Trigonal Sn4S7Se from first principles

The starting structure is that of SnS2 (P-3m1), with 1/8 of the S replaced by Se in one ordered arrangement.

Method
Structure relaxed by PBE+D3(BJ) in the program VASP. Also run on that structure: the hybrid HSE06@PBE (GPAW).

Computing times, on virtual CPUs of a shared server
Method | k-points | One run
PBE+D3(BJ) (VASP) | 8×8×1 | not given
r2SCAN+D3(BJ) (VASP) | 8×8×1 | not given
HSE06@PBE (GPAW) | 5×5×1 | 2.8 min on 4 CPUs
One run is the wall time to compute the 12-atom cell from scratch, at fixed geometry with those k-points, plus any analysis of its bands, orbitals and charges, which differs between methods.

The HSE06@PBE k-mesh misses a band edge, which was reached by a step of 0.11 eV along the PBE+D3(BJ) bands. The formation energy's elemental references include the S8 molecule.

Properties
Property | Method and value
Band gap (eV) | PBE+D3(BJ) gives 0.75, HSE06@PBE gives 1.42
Formation energy (eV/atom) | PBE+D3(BJ) gives −0.504
Volume per atom (Å³) | PBE+D3(BJ) gives 22.89

In PBE+D3(BJ) the gap is indirect; the valence edge is mainly Se p; the conduction edge is mainly Sn s and S p.

Experiment
The measured band gap is 1.92 eV at 300 K (Kudrynskyi et al., 2020; on samples of about this composition whose sites are disordered), while HSE06@PBE gives 1.42 eV.

Stability
At 0 K, the machine-learned potential PET-MAD-S 1.6+D3(BJ) finds no imaginary vibration in a supercell of 48 atoms.

Structure
data_Sn4S7Se
_symmetry_space_group_name_H-M 'P3m1'
_symmetry_Int_Tables_number 156
_cell_length_a 3.689
_cell_length_b 3.689
_cell_length_c 23.307
_cell_angle_alpha 90
_cell_angle_beta 90
_cell_angle_gamma 120
loop_
_atom_site_label
_atom_site_fract_x
_atom_site_fract_y
_atom_site_fract_z
S1 0.3333 0.6667 0.0613
S2 0.6667 0.3333 0.1818
S3 0.6667 0.3333 0.4401
S4 0.3333 0.6667 0.5664
S5 0.6667 0.3333 0.6879
S6 0.3333 0.6667 0.8141
S7 0.6667 0.3333 0.9351
Se1 0.3333 0.6667 0.3155
Sn1 0 0 0.9983
Sn2 0 0 0.2453
Sn3 0 0 0.5033
Sn4 0 0 0.751